Crystal record: Nb8Ni2GaSi (P422)

Nb8Ni2GaSi was modelled from Nb4NiSi (P4/mcc) by replacing 50% of the Si by Sn in an ordered pattern, then replacing Sn by Ga.

How was it computed?
Structure relaxed by PBEsol in the program VASP. Relaxed separately: the machine-learned potential PET-OMat-S.

Computing times, on virtual CPUs of a shared server
Method | k-points | One run
PBEsol (VASP) | 6×6×7 | 3.7 min on 2 CPUs
PET-OMat-S | n/a | under 1 s on 1 CPU
One run is the wall time to compute the 12-atom cell from scratch, at fixed geometry with those k-points, plus any analysis of its bands, orbitals and charges, which differs between methods.

The density of states is a broadened average over interpolated bands, and can be 20% or more from the value at the Fermi level itself. The properties listed below are for a state with no moment on Ni.

Where are the atoms?
Tetragonal, P422 (No. 89), with a = 6.191 Å, c = 4.937 Å
Ga 1d (1/2, 1/2, 1/2)
Si 1c (1/2, 1/2, 0)
Ni 1b (0, 0, 1/2), 1a (0, 0, 0)
Nb 8p (0.336, 0.149, 0.248)

What does the calculation predict?
Property | Method and value
Formation energy (eV/atom) | PBEsol gives −0.310, PET-OMat-S gives −0.267
Volume per atom (Å³) | PBEsol gives 15.77, PET-OMat-S gives 16.43
Bulk modulus (GPa) | PET-OMat-S gives 177
Density of states within 0.4 eV of E_F (states/eV per atom) | PBEsol gives 0.85

It has no band gap in PBEsol, and the states at the Fermi level are mainly Nb d.

What is known of its stability?
At 0 K, PET-OMat-S finds no imaginary vibration in a supercell of 24 atoms.